Relaxed structures: Cu

In pure Cu, a fraction x of the Cu atoms was replaced by Pt. Every composition used one cell of 4 atoms, and the atoms and the lattice relaxed.

Cu3Pt (Pm-3m), relaxed in RPBE (GPAW):
{"group": "Pm-3m", "cell": {"a": 3.772}, "sites": [["Cu", "3c", 0, 0.5, 0.5], ["Pt", "1a", 0, 0, 0]]}

CuPt (P4/mmm), relaxed in RPBE (GPAW):
{"group": "P4/mmm", "cell": {"a": 2.781, "c": 3.694}, "sites": [["Cu", "1d", 0.5, 0.5, 0.5], ["Pt", "1a", 0, 0, 0]]}

CuPt (P4/mmm), relaxed in LAK (VASP):
{"group": "P4/mmm", "cell": {"a": 2.784, "c": 3.67}, "sites": [["Cu", "1d", 0.5, 0.5, 0.5], ["Pt", "1a", 0, 0, 0]]}

CuPt (P4/mmm), relaxed in revPBE (SIESTA):
{"group": "P4/mmm", "cell": {"a": 2.771, "c": 3.686}, "sites": [["Cu", "1d", 0.5, 0.5, 0.5], ["Pt", "1a", 0, 0, 0]]}

CuPt3 (Pm-3m), relaxed in RPBE (GPAW):
{"group": "Pm-3m", "cell": {"a": 3.923}, "sites": [["Cu", "1b", 0.5, 0.5, 0.5], ["Pt", "3d", 0, 0, 0.5]]}

CuPt3 (Pm-3m), relaxed in revPBE (SIESTA):
{"group": "Pm-3m", "cell": {"a": 3.916}, "sites": [["Cu", "1b", 0.5, 0.5, 0.5], ["Pt", "3d", 0, 0, 0.5]]}
